Relaxed structures: BaSrAg2Zn2

In BaSrAg2Zn2, every Ag atom was replaced by Cu, Pd or Cd. Each began in the structure of BaSrAg2Zn2, and the atoms and the lattice relaxed within its symmetry.

BaSrAg2Zn2 (P-3m1), relaxed in PBEsol (our DFT code):
{"group": "P-3m1", "cell": {"a": 4.596, "c": 8.587}, "sites": [["Ag", "2d", "1/3", "2/3", 0.2674], ["Ba", "1a", 0, 0, 0], ["Sr", "1b", 0, 0, 0.5], ["Zn", "2d", "1/3", "2/3", 0.7336]]}

BaSrAg2Zn2 (P-3m1), relaxed in LDA (VASP):
{"group": "P-3m1", "cell": {"a": 4.529, "c": 8.447}, "sites": [["Ag", "2d", "1/3", "2/3", 0.2675], ["Ba", "1a", 0, 0, 0], ["Sr", "1b", 0, 0, 0.5], ["Zn", "2d", "1/3", "2/3", 0.7331]]}

BaSrAg2Zn2 (P-3m1), relaxed in MS-B86bl (VASP):
{"group": "P-3m1", "cell": {"a": 4.649, "c": 8.982}, "sites": [["Ag", "2d", "1/3", "2/3", 0.2656], ["Ba", "1a", 0, 0, 0], ["Sr", "1b", 0, 0, 0.5], ["Zn", "2d", "1/3", "2/3", 0.7356]]}

BaSrAg2Zn2 (P-3m1), relaxed in HSE06 (our DFT code):
{"group": "P-3m1", "cell": {"a": 4.773, "c": 8.628}, "sites": [["Ag", "2d", "1/3", "2/3", 0.2697], ["Ba", "1a", 0, 0, 0], ["Sr", "1b", 0, 0, 0.5], ["Zn", "2d", "1/3", "2/3", 0.7317]]}

BaSrAg2Zn2 (P-3m1), relaxed in WC (SIESTA):
{"group": "P-3m1", "cell": {"a": 4.606, "c": 8.493}, "sites": [["Ag", "2d", "1/3", "2/3", 0.2664], ["Ba", "1a", 0, 0, 0], ["Sr", "1b", 0, 0, 0.5], ["Zn", "2d", "1/3", "2/3", 0.7349]]}

BaSrCu2Zn2 (P-3m1), relaxed in PBEsol (our DFT code):
{"group": "P-3m1", "cell": {"a": 4.355, "c": 8.719}, "sites": [["Ba", "1a", 0, 0, 0], ["Cu", "2d", "1/3", "2/3", 0.264], ["Sr", "1b", 0, 0, 0.5], ["Zn", "2d", "1/3", "2/3", 0.7364]]}

BaSrCu2Zn2 (P-3m1), relaxed in LDA (VASP):
{"group": "P-3m1", "cell": {"a": 4.298, "c": 8.565}, "sites": [["Ba", "1a", 0, 0, 0], ["Cu", "2d", "1/3", "2/3", 0.2644], ["Sr", "1b", 0, 0, 0.5], ["Zn", "2d", "1/3", "2/3", 0.7359]]}

BaSrCu2Zn2 (P-3m1), relaxed in r2SCAN+SOC (our DFT code):
{"group": "P-3m1", "cell": {"a": 4.394, "c": 8.941}, "sites": [["Ba", "1a", 0, 0, 0], ["Cu", "2d", "1/3", "2/3", 0.2647], ["Sr", "1b", 0, 0, 0.5], ["Zn", "2d", "1/3", "2/3", 0.7356]]}

BaSrCu2Zn2 (P-3m1), relaxed in HSE06 (our DFT code):
{"group": "P-3m1", "cell": {"a": 4.563, "c": 8.656}, "sites": [["Ba", "1a", 0, 0, 0], ["Cu", "2d", "1/3", "2/3", 0.2672], ["Sr", "1b", 0, 0, 0.5], ["Zn", "2d", "1/3", "2/3", 0.7336]]}

BaSrCu2Zn2 (P-3m1), relaxed in WC (SIESTA):
{"group": "P-3m1", "cell": {"a": 4.378, "c": 8.588}, "sites": [["Ba", "1a", 0, 0, 0], ["Cu", "2d", "1/3", "2/3", 0.2647], ["Sr", "1b", 0, 0, 0.5], ["Zn", "2d", "1/3", "2/3", 0.7368]]}

BaSrPd2Zn2 (P-3m1), relaxed in LDA (VASP):
{"group": "P-3m1", "cell": {"a": 4.357, "c": 8.515}, "sites": [["Ba", "1a", 0, 0, 0], ["Pd", "2d", "1/3", "2/3", 0.2628], ["Sr", "1b", 0, 0, 0.5], ["Zn", "2d", "1/3", "2/3", 0.7334]]}

BaSrPd2Zn2 (P-3m1), relaxed in r2SCAN+SOC (our DFT code):
{"group": "P-3m1", "cell": {"a": 4.435, "c": 8.868}, "sites": [["Ba", "1a", 0, 0, 0], ["Pd", "2d", "1/3", "2/3", 0.2637], ["Sr", "1b", 0, 0, 0.5], ["Zn", "2d", "1/3", "2/3", 0.7343]]}

BaSrPd2Zn2 (P-3m1), relaxed in MS-B86bl (VASP):
{"group": "P-3m1", "cell": {"a": 4.463, "c": 8.962}, "sites": [["Ba", "1a", 0, 0, 0], ["Pd", "2d", "1/3", "2/3", 0.2614], ["Sr", "1b", 0, 0, 0.5], ["Zn", "2d", "1/3", "2/3", 0.7358]]}

BaSrPd2Zn2 (P-3m1), relaxed in HSE06 (our DFT code):
{"group": "P-3m1", "cell": {"a": 4.477, "c": 8.938}, "sites": [["Ba", "1a", 0, 0, 0], ["Pd", "2d", "1/3", "2/3", 0.2628], ["Sr", "1b", 0, 0, 0.5], ["Zn", "2d", "1/3", "2/3", 0.7354]]}

BaSrPd2Zn2 (P-3m1), relaxed in WC (SIESTA):
{"group": "P-3m1", "cell": {"a": 4.421, "c": 8.602}, "sites": [["Ba", "1a", 0, 0, 0], ["Pd", "2d", "1/3", "2/3", 0.2646], ["Sr", "1b", 0, 0, 0.5], ["Zn", "2d", "1/3", "2/3", 0.7345]]}

BaSrCd2Zn2 (P-3m1), relaxed in PBEsol (our DFT code):
{"group": "P-3m1", "cell": {"a": 4.785, "c": 8.443}, "sites": [["Ba", "1a", 0, 0, 0], ["Cd", "2d", "1/3", "2/3", 0.2694], ["Sr", "1b", 0, 0, 0.5], ["Zn", "2d", "1/3", "2/3", 0.7302]]}

BaSrCd2Zn2 (P-3m1), relaxed in LDA (VASP):
{"group": "P-3m1", "cell": {"a": 4.713, "c": 8.316}, "sites": [["Ba", "1a", 0, 0, 0], ["Cd", "2d", "1/3", "2/3", 0.2698], ["Sr", "1b", 0, 0, 0.5], ["Zn", "2d", "1/3", "2/3", 0.7297]]}

BaSrCd2Zn2 (P-3m1), relaxed in r2SCAN+SOC (our DFT code):
{"group": "P-3m1", "cell": {"a": 4.828, "c": 8.687}, "sites": [["Ba", "1a", 0, 0, 0], ["Cd", "2d", "1/3", "2/3", 0.271], ["Sr", "1b", 0, 0, 0.5], ["Zn", "2d", "1/3", "2/3", 0.7283]]}

BaSrCd2Zn2 (P-3m1), relaxed in HSE06 (our DFT code):
{"group": "P-3m1", "cell": {"a": 4.93, "c": 8.605}, "sites": [["Ba", "1a", 0, 0, 0], ["Cd", "2d", "1/3", "2/3", 0.2727], ["Sr", "1b", 0, 0, 0.5], ["Zn", "2d", "1/3", "2/3", 0.7269]]}

BaSrCd2Zn2 (P-3m1), relaxed in WC (SIESTA):
{"group": "P-3m1", "cell": {"a": 4.768, "c": 8.327}, "sites": [["Ba", "1a", 0, 0, 0], ["Cd", "2d", "1/3", "2/3", 0.2698], ["Sr", "1b", 0, 0, 0.5], ["Zn", "2d", "1/3", "2/3", 0.7314]]}

BaSrCd2Zn2 (P-3m1), held on the lattice of BaSrAg2Zn2, relaxed in r2SCAN (our DFT code):
{"group": "P-3m1", "cell": {"a": 4.635, "c": 8.85}, "sites": [["Ba", "1a", 0, 0, 0], ["Cd", "2d", "1/3", "2/3", 0.2685], ["Sr", "1b", 0, 0, 0.5], ["Zn", "2d", "1/3", "2/3", 0.7303]]}

BaSrCd2Zn2 (P-3m1), held on the lattice of BaSrAg2Zn2, relaxed in PBEsol (our DFT code):
{"group": "P-3m1", "cell": {"a": 4.597, "c": 8.583}, "sites": [["Ba", "1a", 0, 0, 0], ["Cd", "2d", "1/3", "2/3", 0.2672], ["Sr", "1b", 0, 0, 0.5], ["Zn", "2d", "1/3", "2/3", 0.7321]]}

BaSrCd2Zn2 (P-3m1), held on the lattice of BaSrAg2Zn2, relaxed in LDA (VASP):
{"group": "P-3m1", "cell": {"a": 4.529, "c": 8.45}, "sites": [["Ba", "1a", 0, 0, 0], ["Cd", "2d", "1/3", "2/3", 0.2674], ["Sr", "1b", 0, 0, 0.5], ["Zn", "2d", "1/3", "2/3", 0.7319]]}

BaSrCd2Zn2 (P-3m1), held on the lattice of BaSrAg2Zn2, relaxed in r2SCAN+SOC (our DFT code):
{"group": "P-3m1", "cell": {"a": 4.634, "c": 8.847}, "sites": [["Ba", "1a", 0, 0, 0], ["Cd", "2d", "1/3", "2/3", 0.2684], ["Sr", "1b", 0, 0, 0.5], ["Zn", "2d", "1/3", "2/3", 0.7304]]}

BaSrCd2Zn2 (P-3m1), held on the lattice of BaSrAg2Zn2, relaxed in HSE06 (our DFT code):
{"group": "P-3m1", "cell": {"a": 4.771, "c": 8.64}, "sites": [["Ba", "1a", 0, 0, 0], ["Cd", "2d", "1/3", "2/3", 0.2713], ["Sr", "1b", 0, 0, 0.5], ["Zn", "2d", "1/3", "2/3", 0.7281]]}

BaSrCd2Zn2 (P-3m1), held on the lattice of BaSrAg2Zn2, relaxed in WC (SIESTA):
{"group": "P-3m1", "cell": {"a": 4.606, "c": 8.493}, "sites": [["Ba", "1a", 0, 0, 0], ["Cd", "2d", "1/3", "2/3", 0.267], ["Sr", "1b", 0, 0, 0.5], ["Zn", "2d", "1/3", "2/3", 0.7337]]}
